Relaxed structures: SrLa2Cu6

The outermost plane of Cu on both faces of a (10-10) film of SrLa2Cu6 was replaced by Li, Ni or Ag. The film has 18 atoms in its cell. They relaxed, at the in-plane lattice that an earlier step gave it.

A (10-10) film of SrLa2Cu6, about 13 Å thick ({11-20} on the underlying hexagonal axes), relaxed in PBEsol:
18
Lattice="7.3809 0 0 0 3.8525 0 0 0 23.6538" pbc="T T F"
Cu 2.457 1.926 6.527
Cu 4.924 1.926 6.527
La 0 0 6.69
Sr 3.69 0 8.598
Cu 1.214 1.926 8.624
Cu 6.167 1.926 8.624
La 0 0 10.767
Cu 2.456 1.926 10.771
Cu 4.925 1.926 10.771
La 3.69 0 12.887
Cu 1.234 1.926 12.883
Cu 6.147 1.926 12.883
Cu 2.477 1.926 15.03
Cu 4.904 1.926 15.03
Sr 0 0 15.055
La 3.69 0 16.963
Cu 1.233 1.926 17.127
Cu 6.148 1.926 17.127

A (10-10) film of SrLa2Cu6, about 13 Å thick ({11-20} on the underlying hexagonal axes), relaxed in r2SCAN:
18
Lattice="7.3809 0 0 0 3.8525 0 0 0 23.6538" pbc="T T F"
Cu 2.463 1.926 6.423
Cu 4.918 1.926 6.423
La 0 0 6.527
Sr 3.69 0 8.534
Cu 1.213 1.926 8.541
Cu 6.168 1.926 8.541
La 0 0 10.733
Cu 2.449 1.926 10.743
Cu 4.932 1.926 10.743
La 3.69 0 12.921
Cu 1.241 1.926 12.911
Cu 6.14 1.926 12.911
Sr 0 0 15.119
Cu 2.477 1.926 15.113
Cu 4.904 1.926 15.113
La 3.69 0 17.127
Cu 1.228 1.926 17.231
Cu 6.153 1.926 17.231

A (10-10) film of SrLa2Cu6, about 13 Å thick ({11-20} on the underlying hexagonal axes), with Li for the outermost Cu, spin-polarized, relaxed in PBEsol:
18
Lattice="7.3809 0 0 0 3.8525 0 0 0 23.6001" pbc="T T F"
Li 2.297 1.926 5.545
Li 5.084 1.926 5.545
La 0 0 6.968
Sr 3.69 0 8.487
Cu 1.256 1.926 8.644
Cu 6.125 1.926 8.644
Cu 2.473 1.926 10.75
Cu 4.908 1.926 10.75
La 0 0 10.772
La 3.69 0 12.829
Cu 1.218 1.926 12.85
Cu 6.163 1.926 12.85
Cu 2.435 1.926 14.956
Cu 4.946 1.926 14.956
Sr 0 0 15.113
La 3.69 0 16.633
Li 1.393 1.926 18.055
Li 5.988 1.926 18.055

A (10-10) film of SrLa2Cu6, about 13 Å thick ({11-20} on the underlying hexagonal axes), with Li for the outermost Cu, spin-polarized, relaxed in r2SCAN (doubtful):
18
Lattice="7.3809 0 0 0 3.8525 0 0 0 23.6001" pbc="T T F"
Li 2.267 1.926 5.197
Li 5.114 1.926 5.197
La 0 0 6.846
Sr 3.69 0 8.332
Cu 1.242 1.926 8.625
Cu 6.138 1.926 8.625
Cu 2.475 1.926 10.718
Cu 4.906 1.926 10.718
La 0 0 10.78
La 3.69 0 12.82
Cu 1.215 1.926 12.882
Cu 6.166 1.926 12.882
Cu 2.448 1.926 14.975
Cu 4.933 1.926 14.975
Sr 0 0 15.268
La 3.69 0 16.754
Li 1.423 1.926 18.403
Li 5.958 1.926 18.403

A (10-10) film of SrLa2Cu6, about 13 Å thick ({11-20} on the underlying hexagonal axes), with Ni for the outermost Cu, relaxed in PBEsol:
18
Lattice="7.3809 0 0 0 3.8525 0 0 0 23.6001" pbc="T T F"
La 0 0 6.508
Ni 2.167 1.926 6.559
Ni 5.214 1.926 6.559
Sr 3.69 0 8.38
Cu 1.202 1.926 8.664
Cu 6.179 1.926 8.664
Cu 2.465 1.926 10.738
Cu 4.916 1.926 10.738
La 0 0 10.757
La 3.69 0 12.843
Cu 1.226 1.926 12.862
Cu 6.155 1.926 12.862
Cu 2.489 1.926 14.936
Cu 4.892 1.926 14.936
Sr 0 0 15.22
Ni 1.524 1.926 17.041
Ni 5.857 1.926 17.041
La 3.69 0 17.092

A (10-10) film of SrLa2Cu6, about 13 Å thick ({11-20} on the underlying hexagonal axes), with Ni for the outermost Cu, relaxed in r2SCAN:
18
Lattice="7.3809 0 0 0 3.8525 0 0 0 23.6001" pbc="T T F"
La 0 0 6.381
Ni 2.182 1.926 6.476
Ni 5.199 1.926 6.476
Sr 3.69 0 8.329
Cu 1.209 1.926 8.592
Cu 6.172 1.926 8.592
La 0 0 10.726
Cu 2.457 1.926 10.712
Cu 4.924 1.926 10.712
La 3.69 0 12.874
Cu 1.233 1.926 12.888
Cu 6.148 1.926 12.888
Cu 2.482 1.926 15.008
Cu 4.899 1.926 15.008
Sr 0 0 15.271
Ni 1.509 1.926 17.124
Ni 5.872 1.926 17.124
La 3.69 0 17.219

A (10-10) film of SrLa2Cu6, about 13 Å thick ({11-20} on the underlying hexagonal axes), with Ag for the outermost Cu, relaxed in PBEsol:
18
Lattice="7.3809 0 0 0 3.8525 0 0 0 23.6001" pbc="T T F"
Ag 2.363 1.926 6.207
Ag 5.018 1.926 6.207
La 0 0 6.723
Sr 3.69 0 8.53
Cu 1.216 1.926 8.636
Cu 6.165 1.926 8.636
La 0 0 10.746
Cu 2.464 1.926 10.746
Cu 4.917 1.926 10.746
La 3.69 0 12.854
Cu 1.226 1.926 12.854
Cu 6.155 1.926 12.854
Cu 2.474 1.926 14.964
Cu 4.907 1.926 14.964
Sr 0 0 15.07
La 3.69 0 16.877
Ag 1.328 1.926 17.393
Ag 6.053 1.926 17.393

A (10-10) film of SrLa2Cu6, about 13 Å thick ({11-20} on the underlying hexagonal axes), with Ag for the outermost Cu, relaxed in r2SCAN:
18
Lattice="7.3809 0 0 0 3.8525 0 0 0 23.6001" pbc="T T F"
Ag 2.365 1.926 6.063
Ag 5.015 1.926 6.063
La 0 0 6.596
Sr 3.69 0 8.452
Cu 1.217 1.926 8.568
Cu 6.164 1.926 8.568
La 0 0 10.724
Cu 2.459 1.926 10.716
Cu 4.922 1.926 10.716
La 3.69 0 12.876
Cu 1.231 1.926 12.884
Cu 6.15 1.926 12.884
Cu 2.474 1.926 15.033
Cu 4.907 1.926 15.033
Sr 0 0 15.149
La 3.69 0 17.004
Ag 1.325 1.926 17.537
Ag 6.056 1.926 17.537
